Relaxed structures from a DFT study of C on Si's site in Si2ON2 (Cmc21)

They can include metastable forms and reference structures, such as a clean host or a free molecule. Learned potentials proposed many of the starting structures, and made any amorphous part.

A periodic cell (CN32O16Si31), relaxed in r2SCAN:
80
Lattice="8.8846 -5.5009 0 -8.8846 -5.5009 0 0 -5.5009 -9.712" pbc="T T T"
Si 2.798 -12.995 -9.707
Si -2.808 -12.948 -9.709
C -7.242 -10.222 -9.706
Si 1.576 -10.156 -9.707
O 0.235 -15.484 -9.495
O -0.003 -9.85 -9.485
O -4.394 -12.681 -9.434
O 4.387 -12.714 -9.424
N 2.378 -14.58 -9.042
N -2.306 -14.434 -8.963
N -1.935 -11.672 -8.958
N 6.936 -11.676 -8.981
N -6.887 -11.52 -9.024
N -2.491 -8.925 -8.962
N 1.948 -11.682 -8.95
N 2.438 -8.861 -8.946
Si -1.582 -11.815 -7.283
Si 1.577 -11.806 -7.276
Si -6.086 -9.112 -7.335
Si -2.908 -9.08 -7.303
Si 6.07 -9.086 -7.317
Si 2.881 -9.047 -7.292
Si -1.582 -6.343 -7.305
Si 1.563 -6.286 -7.335
O -4.495 -9.392 -7.119
O 4.472 -9.371 -7.149
O 0.001 -6.671 -7.121
O -0.002 -12.088 -7.019
N -2.477 -13.082 -6.533
N 2.459 -13.09 -6.541
N -6.98 -10.316 -6.516
N -2.004 -10.322 -6.526
N 1.996 -10.312 -6.506
N 6.944 -10.339 -6.528
N -2.513 -7.575 -6.54
N 2.485 -7.539 -6.539
Si -1.598 -10.179 -4.863
Si -6.036 -7.413 -4.851
Si -2.881 -7.427 -4.864
Si 6.001 -7.433 -4.866
Si -1.587 -4.676 -4.854
Si 1.569 -10.168 -4.839
Si 2.84 -7.419 -4.845
Si 1.558 -4.66 -4.842
O -0.017 -9.87 -4.645
O -4.456 -7.097 -4.635
O 4.424 -7.121 -4.629
O -0.017 -4.341 -4.593
N -1.964 -11.69 -4.102
N -6.397 -8.921 -4.089
N -2.503 -8.932 -4.1
N 6.361 -8.941 -4.102
N -1.956 -6.188 -4.105
N 1.939 -6.166 -4.089
N 1.966 -11.647 -4.03
N 2.442 -8.92 -4.045
Si -2.84 -9.083 -2.419
Si 2.819 -9.089 -2.355
Si -1.583 -6.313 -2.433
Si 1.568 -6.304 -2.419
Si 7.31 -6.336 -2.433
Si -2.908 -3.573 -2.429
Si 2.893 -3.566 -2.42
Si -7.316 -6.306 -2.343
O -0.004 -12.18 -2.171
O -4.418 -9.409 -2.176
O 4.405 -9.409 -2.173
O -0.007 -6.61 -2.177
N -1.868 -10.305 -1.683
N -6.35 -7.551 -1.665
N -2.482 -7.568 -1.676
N 2.465 -7.558 -1.664
N 6.343 -7.552 -1.681
N -1.97 -4.807 -1.677
N 1.965 -4.802 -1.662
N 1.942 -10.326 -1.452
Si -1.578 -4.663 -0.008
Si 7.493 -4.7 -0.023
Si -2.901 -1.92 -0.001
Si 2.896 -1.862 -0.003

A periodic cell (CN32O16Si31, charge +2), relaxed in r2SCAN:
80
Lattice="8.8846 -5.5009 0 -8.8846 -5.5009 0 0 -5.5009 -9.712" pbc="T T T"
O -4.443 -12.606 -9.465
O 4.442 -12.556 -9.468
O -0.033 -9.816 -9.491
O 1.338 -14.94 -9.291
N -6.896 -11.62 -9.128
N -1.927 -11.705 -8.961
N 6.889 -11.716 -8.974
N -2.534 -8.974 -8.954
N 2.455 -8.913 -8.958
N -2.52 -14.421 -8.942
N 2.633 -14.346 -8.89
N 1.923 -11.645 -8.939
Si -1.565 -11.844 -7.28
Si 1.563 -11.808 -7.259
Si -2.848 -9.092 -7.267
Si 2.828 -9.059 -7.281
Si -1.583 -6.318 -7.287
Si 1.579 -6.256 -7.339
Si 5.981 -9.069 -7.238
Si -5.975 -9.037 -7.186
O 0.01 -6.6 -7.23
O 4.407 -9.396 -7.067
O 0.001 -12.185 -7.029
O -4.417 -9.383 -6.97
N 2.47 -7.522 -6.565
N -2.519 -13.067 -6.525
N 2.514 -13.022 -6.492
N -6.948 -10.288 -6.548
N -1.923 -10.333 -6.533
N 1.91 -10.29 -6.506
N 6.92 -10.321 -6.538
N -2.466 -7.571 -6.54
Si -1.583 -10.198 -4.858
Si -2.86 -7.418 -4.871
Si 2.821 -7.416 -4.856
Si 5.969 -7.432 -4.854
Si -1.588 -4.668 -4.857
Si 1.544 -4.662 -4.865
Si 1.546 -10.173 -4.831
Si -5.994 -7.404 -4.827
O -0.024 -9.891 -4.552
O -4.423 -7.09 -4.587
O 4.397 -7.115 -4.615
O -0.021 -4.307 -4.638
N -1.978 -11.703 -4.1
N 1.96 -11.671 -4.063
N 6.333 -8.954 -4.111
N -6.383 -8.941 -4.121
N -2.508 -8.941 -4.132
N -1.927 -6.189 -4.118
N 1.898 -6.176 -4.108
N 2.432 -8.924 -4.048
Si -2.907 -9.062 -2.488
Si 2.865 -3.651 -2.462
Si 2.829 -9.075 -2.375
Si -7.322 -6.43 -2.434
Si 7.293 -6.386 -2.449
Si -1.59 -6.339 -2.444
Si 1.526 -6.342 -2.435
Si -2.921 -3.619 -2.442
O -0.016 -12.154 -2.169
O -4.448 -9.465 -2.183
O -0.033 -6.678 -2.163
O 4.389 -9.437 -2.148
N -1.992 -10.339 -1.7
N -6.379 -7.644 -1.707
N -2.529 -7.584 -1.693
N 6.36 -7.607 -1.682
N -1.988 -4.845 -1.678
N 1.924 -4.845 -1.674
N 2.452 -7.574 -1.649
N 1.992 -10.47 -1.522
C -7.087 -5.04 -0.188
Si 6.793 -4.772 -0.056
Si 2.913 -1.997 -0.07
Si -2.866 -7.391 -0.025
Si 2.865 -7.332 -0.01
Si -1.59 -4.692 -0.014
Si 1.529 -4.659 -0.01
Si -2.906 -2.008 -0.019

A periodic cell (CN32O16Si31, charge -2), relaxed in r2SCAN:
80
Lattice="8.8846 -5.5009 0 -8.8846 -5.5009 0 0 -5.5009 -9.712" pbc="T T T"
Si 1.54 -10.146 -9.685
Si 2.902 -7.434 -9.703
O 0.19 -15.648 -9.575
Si 2.891 -12.888 -9.637
O 4.46 -12.343 -9.536
O -0.052 -9.801 -9.49
O -4.377 -12.757 -9.431
N -6.876 -11.622 -9.055
N -2.303 -14.469 -8.978
N -1.937 -11.683 -8.973
N 6.974 -11.722 -8.976
N -2.592 -8.926 -8.97
N 2.717 -14.323 -8.901
N 1.918 -11.626 -8.908
N 2.462 -8.921 -8.924
Si 1.618 -6.217 -7.381
Si -1.564 -11.82 -7.296
Si -2.903 -9.064 -7.275
Si 2.857 -9.054 -7.262
Si 6.056 -9.099 -7.331
Si -5.988 -9.005 -7.302
Si -1.537 -6.334 -7.307
Si 1.591 -11.803 -7.232
O 4.464 -9.377 -7.13
O 0.044 -6.593 -7.1
O -0.002 -12.115 -7.01
O -4.427 -9.36 -6.849
N -2.495 -13.081 -6.566
N -1.946 -10.309 -6.563
N -6.914 -10.271 -6.525
N 1.975 -10.295 -6.45
N 6.939 -10.336 -6.534
N -2.454 -7.564 -6.528
N 2.478 -7.524 -6.546
N 2.476 -13.029 -6.442
Si -1.602 -10.188 -4.881
Si -2.873 -7.418 -4.861
Si 5.957 -7.448 -4.903
Si -1.566 -4.669 -4.864
Si 1.593 -4.645 -4.865
Si 1.573 -10.206 -4.757
Si -6.042 -7.383 -4.776
Si 2.791 -7.432 -4.842
O 4.387 -7.173 -4.653
O -0.033 -9.919 -4.611
O -4.433 -7.088 -4.592
O 0.001 -4.333 -4.63
N -2.086 -11.668 -4.15
N -6.377 -8.93 -4.068
N -2.489 -8.929 -4.113
N 6.364 -8.942 -4.12
N -1.935 -6.18 -4.105
N 1.936 -6.151 -4.083
N 1.954 -11.674 -3.979
N 2.396 -8.895 -4.007
O 8.783 -6.899 -2.524
Si 7.262 -6.395 -2.509
Si -2.842 -9.113 -2.44
Si -1.571 -6.323 -2.432
Si 1.59 -6.299 -2.4
Si -2.939 -3.591 -2.445
Si 2.883 -3.573 -2.404
Si 2.782 -9.057 -2.285
O -4.415 -9.433 -2.179
O 4.384 -9.416 -2.21
O 0.001 -6.608 -2.175
Si -7.46 -6.343 -2.209
N -1.886 -10.366 -1.718
N -2.46 -7.599 -1.687
N 6.325 -7.587 -1.695
N -1.998 -4.825 -1.681
N 1.877 -10.312 -1.594
N -6.355 -7.592 -1.645
N 2.512 -7.495 -1.627
N 1.933 -4.79 -1.644
C -7.716 -5.494 -0.464
Si 7.456 -4.761 -0.052
Si -2.798 -7.476 -0.009
Si -1.624 -4.65 -0.009
Si -2.924 -1.886 -0.021

A periodic cell (CN32O16Si31, charge -1, atomic moments summing to 0.6 μB), relaxed in r2SCAN:
80
Lattice="8.8846 -5.5009 0 -8.8846 -5.5009 0 0 -5.5009 -9.712" pbc="T T T"
Si 2.899 -12.901 -9.653
Si 1.539 -10.151 -9.703
O 4.466 -12.361 -9.556
O 0.185 -15.527 -9.518
O -4.416 -12.699 -9.452
O -0.049 -9.817 -9.501
N -6.968 -11.63 -9.073
N -2.341 -14.452 -8.968
N -1.954 -11.68 -8.959
N 6.995 -11.71 -8.973
N -2.575 -8.921 -8.958
N 2.447 -8.894 -8.953
N 2.724 -14.355 -8.937
N 1.934 -11.629 -8.931
Si -1.565 -11.827 -7.288
Si 1.59 -11.808 -7.265
Si -2.898 -9.075 -7.268
Si 6.049 -9.093 -7.314
Si -5.98 -9.026 -7.33
Si 2.861 -9.046 -7.293
Si -1.547 -6.337 -7.293
Si 1.593 -6.238 -7.35
O 4.456 -9.374 -7.141
O 0.031 -6.614 -7.07
O 0.005 -12.121 -7.023
O -4.429 -9.376 -6.862
N -2.49 -13.084 -6.542
N 2.491 -13.037 -6.49
N -6.926 -10.275 -6.541
N -1.947 -10.321 -6.544
N 1.968 -10.288 -6.496
N 6.932 -10.337 -6.528
N -2.46 -7.572 -6.525
N 2.487 -7.528 -6.547
Si -1.59 -10.2 -4.869
Si 5.975 -7.452 -4.875
Si -2.854 -7.433 -4.856
Si -1.577 -4.676 -4.855
Si 1.578 -4.655 -4.877
Si 1.575 -10.176 -4.823
Si -6.001 -7.42 -4.843
Si 2.812 -7.433 -4.836
O -0.018 -9.922 -4.611
O 4.403 -7.152 -4.63
O -4.421 -7.106 -4.596
O -0.006 -4.329 -4.627
N -2.009 -11.699 -4.121
N 1.978 -11.675 -4.074
N 6.344 -8.959 -4.103
N -6.382 -8.932 -4.091
N -2.48 -8.944 -4.102
N -1.935 -6.188 -4.099
N 1.929 -6.161 -4.091
N 2.407 -8.917 -4.01
Si 7.289 -6.386 -2.464
Si -2.842 -9.109 -2.43
Si -7.352 -6.383 -2.43
Si -1.585 -6.324 -2.424
Si 1.571 -6.316 -2.409
Si -2.959 -3.602 -2.429
Si 2.887 -3.597 -2.428
Si 2.753 -9.095 -2.277
O 8.849 -6.807 -2.306
O -4.418 -9.434 -2.185
O 4.356 -9.439 -2.172
O -0.013 -6.609 -2.169
N -1.885 -10.353 -1.695
N -6.366 -7.585 -1.687
N -2.479 -7.596 -1.677
N 6.347 -7.596 -1.688
N -2.016 -4.832 -1.67
N 1.938 -4.803 -1.661
N 1.802 -10.416 -1.567
N 2.468 -7.538 -1.629
C -7.626 -5.227 -0.277
Si -2.828 -7.455 -0.003
Si -1.626 -4.654 -0.002
Si 7.434 -4.726 -0.028
Si -2.907 -1.888 -0.013
Si 2.877 -1.914 -0.025

A periodic cell (CN32O16Si31, charge +1, atomic moments summing to 0.7 μB), relaxed in r2SCAN:
80
Lattice="8.8846 -5.5009 0 -8.8846 -5.5009 0 0 -5.5009 -9.712" pbc="T T T"
Si 2.911 -12.808 -9.71
O 0.274 -15.581 -9.536
O 4.491 -12.527 -9.492
O -0.005 -9.801 -9.527
O -4.358 -12.668 -9.445
N -6.929 -11.589 -9.116
N -2.272 -14.437 -8.976
N -1.893 -11.679 -8.973
N 7.011 -11.694 -8.992
N -2.498 -8.928 -8.977
N 2.463 -8.847 -8.963
N 2.622 -14.32 -8.923
N 1.974 -11.605 -8.93
Si -1.54 -11.822 -7.294
Si 1.61 -11.76 -7.255
Si -2.85 -9.079 -7.304
Si 6.093 -9.085 -7.322
Si 2.909 -9.027 -7.305
Si -1.552 -6.34 -7.303
Si 1.586 -6.268 -7.326
O 4.495 -9.366 -7.187
Si -5.996 -9.018 -7.236
O -4.432 -9.396 -7.066
O 0.036 -6.656 -7.135
O 0.039 -12.096 -7.028
N -6.955 -10.271 -6.558
N 2.529 -7.508 -6.557
N -2.452 -13.083 -6.548
N 2.51 -13.015 -6.495
N -1.947 -10.324 -6.545
N 2.009 -10.259 -6.501
N 6.967 -10.338 -6.541
N -2.471 -7.575 -6.544
Si -1.568 -10.193 -4.876
Si -2.837 -7.431 -4.865
Si 6.012 -7.444 -4.881
Si -1.569 -4.674 -4.861
Si 1.571 -4.643 -4.863
Si 1.587 -10.145 -4.837
Si -5.976 -7.396 -4.833
Si 2.859 -7.407 -4.841
O 0.004 -9.881 -4.63
O -4.403 -7.09 -4.601
O 4.441 -7.117 -4.63
O 0.001 -4.307 -4.619
N -1.94 -11.707 -4.127
N 1.992 -11.646 -4.071
N 6.34 -8.963 -4.115
N -6.355 -8.923 -4.11
N -2.474 -8.946 -4.118
N -1.906 -6.194 -4.12
N 1.945 -6.153 -4.105
N 2.442 -8.902 -4.021
Si 7.332 -6.379 -2.469
Si 2.941 -3.612 -2.45
Si -2.809 -9.102 -2.444
Si -7.309 -6.407 -2.442
Si -1.567 -6.32 -2.445
Si 1.572 -6.302 -2.429
Si -2.935 -3.6 -2.438
Si 2.791 -9.084 -2.32
O -4.378 -9.457 -2.185
O 0.005 -6.603 -2.169
O 0.013 -1.27 -2.217
O 4.373 -9.424 -2.127
N -1.828 -10.335 -1.709
N -6.302 -7.585 -1.714
N -2.455 -7.591 -1.693
N 6.37 -7.583 -1.705
N -1.992 -4.83 -1.687
N 1.983 -4.805 -1.672
N 2.461 -7.547 -1.634
N 1.863 -10.428 -1.521
C -7.476 -5.128 -0.206
Si 2.97 -1.92 -0.066
Si -2.766 -7.444 -0.017
Si -1.574 -4.664 -0.028
Si 7.443 -4.72 -0.048
Si 1.568 -4.614 -0.014
Si -2.836 -1.917 -0.029

A periodic cell (CN32O16Si31, charge +1, atomic moments summing to 0.8 μB), relaxed in r2SCAN:
80
Lattice="8.8846 -5.5009 0 -8.8846 -5.5009 0 0 -5.5009 -9.712" pbc="T T T"
O 4.411 -12.714 -9.467
O -4.43 -12.62 -9.458
O 0.006 -9.878 -9.452
O -0.186 -15.161 -9.322
N -6.341 -9.125 -9.054
N -2.53 -14.424 -8.95
N -1.935 -11.692 -8.957
N 1.95 -11.724 -8.958
N 6.866 -11.688 -8.976
N -6.776 -11.494 -9.042
N -2.482 -8.95 -8.965
N 2.445 -8.899 -8.946
Si -1.573 -11.835 -7.28
Si 1.569 -11.826 -7.28
Si -6.008 -9.107 -7.284
Si -2.849 -9.085 -7.294
Si 2.849 -9.06 -7.277
Si 6.007 -9.079 -7.259
Si -1.575 -6.327 -7.324
Si 1.59 -6.251 -7.34
O 0.025 -6.628 -7.234
O -4.435 -9.398 -7.075
O 4.426 -9.389 -7.067
O 0.001 -12.14 -7.028
N 2.488 -13.084 -6.55
N 2.479 -7.531 -6.554
N -2.494 -13.075 -6.523
N -6.944 -10.301 -6.524
N -1.954 -10.332 -6.526
N 1.955 -10.322 -6.511
N 6.931 -10.334 -6.537
N -2.458 -7.581 -6.54
Si -1.579 -10.178 -4.857
Si -6.018 -7.408 -4.851
Si -2.864 -7.423 -4.876
Si 2.855 -7.406 -4.862
Si 6.015 -7.426 -4.851
Si -1.578 -4.682 -4.867
Si 1.561 -4.658 -4.854
Si 1.567 -10.169 -4.838
O -4.441 -7.092 -4.653
O -0.005 -9.853 -4.607
O 4.434 -7.115 -4.618
O -0.009 -4.347 -4.621
N -1.937 -11.691 -4.098
N -6.407 -8.915 -4.102
N -2.51 -8.935 -4.114
N 2.472 -8.922 -4.066
N 6.39 -8.94 -4.111
N -1.945 -6.188 -4.11
N 1.943 -6.165 -4.104
N 1.984 -11.642 -4.021
Si -2.892 -9.068 -2.446
Si 2.914 -9.045 -2.405
Si -1.573 -6.337 -2.442
Si 1.555 -6.323 -2.44
Si 7.311 -6.309 -2.424
Si -2.833 -3.581 -2.438
Si 2.854 -3.587 -2.438
Si -7.282 -6.306 -2.337
O -4.463 -9.391 -2.19
O 4.473 -9.384 -2.18
O -0.005 -6.669 -2.195
O 0.019 -12.004 -2.121
N -2.003 -10.32 -1.686
N -6.394 -7.586 -1.66
N -2.51 -7.565 -1.683
N 2.483 -7.562 -1.685
N 6.418 -7.578 -1.679
N -1.93 -4.829 -1.679
N 1.936 -4.823 -1.671
N 2.152 -10.341 -1.403
Si 2.841 -7.473 -0.031
Si -2.855 -7.404 -0.015
C -6.646 -4.785 -0.025
Si -1.562 -4.686 -0.006
Si 1.569 -4.691 0
Si 7.227 -4.689 -0.019
Si -2.884 -1.959 -0.016
Si 2.9 -1.937 -0.019

A periodic cell (CN32O16Si31, charge -1, atomic moments summing to 0.6 μB), relaxed in r2SCAN:
80
Lattice="8.8846 -5.5009 0 -8.8846 -5.5009 0 0 -5.5009 -9.712" pbc="T T T"
Si 2.9 -12.883 -9.675
O 0.179 -15.522 -9.554
O 4.466 -12.345 -9.588
O -4.421 -12.687 -9.472
O -0.05 -9.803 -9.518
N -6.984 -11.625 -9.104
N -2.336 -14.435 -8.991
N -1.96 -11.663 -8.979
N 6.987 -11.691 -8.991
N -2.576 -8.905 -8.978
N 2.446 -8.881 -8.974
N 2.735 -14.334 -8.949
N 1.933 -11.615 -8.95
Si 1.592 -6.227 -7.374
Si -1.567 -11.81 -7.309
Si 1.589 -11.793 -7.284
Si -2.895 -9.056 -7.286
Si 6.053 -9.077 -7.338
Si -5.976 -9.011 -7.343
Si 2.865 -9.033 -7.316
Si -1.548 -6.32 -7.316
O 4.46 -9.36 -7.164
O 0.029 -6.603 -7.09
O 0.003 -12.103 -7.044
O -4.425 -9.36 -6.877
N -2.49 -13.068 -6.563
N -6.926 -10.262 -6.565
N -1.944 -10.303 -6.564
N 2.488 -7.515 -6.569
N 2.488 -13.023 -6.507
N 1.973 -10.274 -6.516
N 6.936 -10.319 -6.549
N -2.463 -7.551 -6.543
Si -1.587 -10.181 -4.889
Si -6.004 -7.405 -4.86
Si -2.858 -7.415 -4.875
Si 2.817 -7.416 -4.858
Si 5.981 -7.433 -4.896
Si -1.576 -4.659 -4.876
Si 1.578 -4.644 -4.9
Si 1.576 -10.16 -4.845
O -0.015 -9.897 -4.632
O -4.425 -7.088 -4.613
O 4.408 -7.133 -4.65
O -0.005 -4.316 -4.646
N -1.995 -11.684 -4.139
N 1.972 -11.66 -4.09
N -6.385 -8.919 -4.113
N -2.482 -8.927 -4.123
N 6.35 -8.939 -4.125
N -1.939 -6.17 -4.12
N 1.929 -6.148 -4.112
N 2.415 -8.903 -4.035
Si -2.848 -9.09 -2.451
Si 7.294 -6.364 -2.478
Si -2.951 -3.582 -2.451
Si 2.884 -3.585 -2.45
Si -7.345 -6.363 -2.445
Si -1.587 -6.309 -2.445
Si 1.569 -6.303 -2.429
O -0.03 -12.265 -2.281
Si 2.762 -9.079 -2.304
O -4.422 -9.421 -2.208
O 4.364 -9.414 -2.197
O -0.015 -6.598 -2.193
N -1.894 -10.333 -1.717
N -6.366 -7.573 -1.712
N -2.487 -7.575 -1.699
N 6.353 -7.578 -1.708
N 2.465 -7.527 -1.65
N -2.013 -4.814 -1.692
N 1.935 -4.79 -1.682
N 1.823 -10.4 -1.578
C -7.524 -5.095 -0.244
Si 7.438 -4.713 -0.053
Si -2.832 -7.44 -0.023
Si -1.628 -4.639 -0.023
Si 1.537 -4.637 -0.011
Si -2.906 -1.871 -0.034
Si 2.87 -1.901 -0.048

A periodic cell (CN32O16Si31, charge -1, atomic moments summing to 0.5 μB), relaxed in r2SCAN:
80
Lattice="8.8846 -5.5009 0 -8.8846 -5.5009 0 0 -5.5009 -9.712" pbc="T T T"
Si 7.371 -10.156 -9.655
O 4.382 -12.667 -9.498
O -4.415 -12.567 -9.515
O 0.003 -9.86 -9.487
O -0.08 -15.368 -9.152
N -6.789 -11.555 -9.055
N -6.315 -9.11 -9.066
N -2.617 -14.456 -8.979
N -1.924 -11.701 -8.969
N 1.921 -11.735 -8.984
N 6.823 -11.687 -8.966
N -2.512 -8.95 -8.969
N 2.479 -8.92 -8.975
Si 1.52 -6.239 -7.417
Si -1.583 -11.84 -7.292
Si 1.556 -11.842 -7.308
Si -6.033 -9.121 -7.346
Si -2.882 -9.083 -7.295
Si 2.826 -9.051 -7.294
Si 5.972 -9.079 -7.306
Si -1.606 -6.315 -7.337
O -0.026 -6.648 -7.137
O -0.011 -12.137 -7.015
O -4.455 -9.402 -7.038
O 4.393 -9.353 -7
N 2.48 -13.092 -6.574
N -6.955 -10.316 -6.551
N 2.419 -7.533 -6.584
N -2.503 -13.077 -6.537
N -1.973 -10.334 -6.535
N 1.933 -10.331 -6.546
N 6.869 -10.335 -6.535
N -2.488 -7.582 -6.538
Si -1.597 -10.186 -4.863
Si 1.558 -10.192 -4.867
Si -6.034 -7.428 -4.878
Si -2.875 -7.432 -4.873
Si 2.821 -7.424 -4.905
Si 5.995 -7.425 -4.867
Si -1.603 -4.678 -4.884
Si 1.552 -4.677 -4.89
O 4.407 -7.129 -4.666
O -0.024 -4.363 -4.655
O -0.018 -9.883 -4.637
O -4.456 -7.119 -4.647
N -1.981 -11.683 -4.091
N 1.966 -11.667 -4.064
N -6.415 -8.936 -4.123
N -2.494 -8.932 -4.106
N 2.455 -8.938 -4.104
N 6.391 -8.927 -4.111
N -1.972 -6.18 -4.111
N 1.93 -6.178 -4.124
Si 1.564 -6.332 -2.454
Si 2.872 -3.587 -2.454
Si -2.849 -9.092 -2.423
Si 2.867 -9.093 -2.425
Si -7.293 -6.298 -2.356
Si -1.588 -6.327 -2.443
Si 7.318 -6.308 -2.409
Si -2.857 -3.564 -2.441
O 0.012 -12.145 -2.205
O -4.438 -9.412 -2.224
O 4.453 -9.371 -2.224
O -0.011 -6.629 -2.215
N -1.918 -10.307 -1.662
N -6.377 -7.591 -1.688
N -2.491 -7.572 -1.687
N 2.47 -7.58 -1.712
N 6.389 -7.566 -1.676
N -1.952 -4.818 -1.682
N 1.955 -4.831 -1.69
N 2.084 -10.351 -1.498
C -6.576 -4.839 -0.069
Si 2.813 -7.521 -0.042
Si -2.855 -7.444 -0.011
Si -1.577 -4.682 -0.007
Si 1.577 -4.695 -0.02
Si -2.915 -1.931 -0.01
Si 2.912 -1.917 -0.03

A periodic cell (CN32O16Si31, charge -1, atomic moments summing to 0.5 μB), relaxed in r2SCAN:
80
Lattice="8.8846 -5.5009 0 -8.8846 -5.5009 0 0 -5.5009 -9.712" pbc="T T T"
Si -1.568 -10.177 -9.708
Si 7.376 -10.144 -9.652
O 4.399 -12.651 -9.486
O -4.407 -12.559 -9.512
O 0.012 -9.858 -9.471
O -0.071 -15.327 -9.183
N -6.298 -9.101 -9.051
N -2.614 -14.449 -8.966
N -1.919 -11.694 -8.957
N 1.936 -11.726 -8.969
N 6.848 -11.681 -8.957
N -6.782 -11.545 -9.037
N -2.502 -8.943 -8.958
N 2.486 -8.909 -8.958
Si 1.539 -6.233 -7.397
Si -1.574 -11.835 -7.282
Si 1.566 -11.834 -7.294
Si -6.02 -9.11 -7.331
Si -2.87 -9.075 -7.283
Si 5.98 -9.074 -7.294
Si 2.835 -9.044 -7.278
Si -1.592 -6.307 -7.324
O -0.011 -6.633 -7.121
O -0.002 -12.132 -7.009
O -4.442 -9.389 -7.019
O 4.402 -9.352 -6.987
N 2.489 -13.083 -6.558
N 2.432 -7.525 -6.566
N -2.495 -13.071 -6.526
N -6.941 -10.306 -6.537
N -1.961 -10.327 -6.525
N 1.941 -10.322 -6.53
N 6.883 -10.327 -6.525
N -2.475 -7.574 -6.527
Si -1.588 -10.179 -4.853
Si 1.566 -10.181 -4.851
Si -6.026 -7.418 -4.862
Si -2.866 -7.425 -4.863
Si 2.834 -7.416 -4.887
Si 6.007 -7.42 -4.855
Si -1.59 -4.673 -4.873
Si 1.565 -4.669 -4.876
O -0.009 -9.87 -4.624
O -4.447 -7.109 -4.637
O 4.419 -7.125 -4.648
O -0.011 -4.36 -4.641
N -1.968 -11.677 -4.083
N -6.407 -8.926 -4.107
N -2.489 -8.927 -4.098
N 2.464 -8.929 -4.086
N 6.405 -8.922 -4.1
N -1.96 -6.175 -4.1
N 1.946 -6.169 -4.108
N 1.974 -11.656 -4.049
Si -2.846 -9.082 -2.414
Si 2.879 -9.086 -2.407
Si -1.575 -6.321 -2.433
Si 1.577 -6.325 -2.44
Si 7.323 -6.3 -2.4
Si -2.844 -3.559 -2.429
Si 2.875 -3.576 -2.438
Si -7.286 -6.289 -2.341
O 0.019 -12.127 -2.191
O -4.434 -9.394 -2.21
O 4.466 -9.363 -2.213
O 0.002 -6.625 -2.206
N -1.925 -10.303 -1.655
N -6.378 -7.584 -1.668
N -2.477 -7.565 -1.676
N 2.484 -7.572 -1.695
N 6.403 -7.561 -1.666
N -1.939 -4.813 -1.671
N 1.963 -4.823 -1.675
N 2.097 -10.346 -1.485
C -6.596 -4.824 -0.051
Si 2.83 -7.511 -0.025
Si -2.847 -7.438 -0.002
Si 1.587 -4.687 -0.004
Si -2.899 -1.922 0.001
Si 2.919 -1.907 -0.014
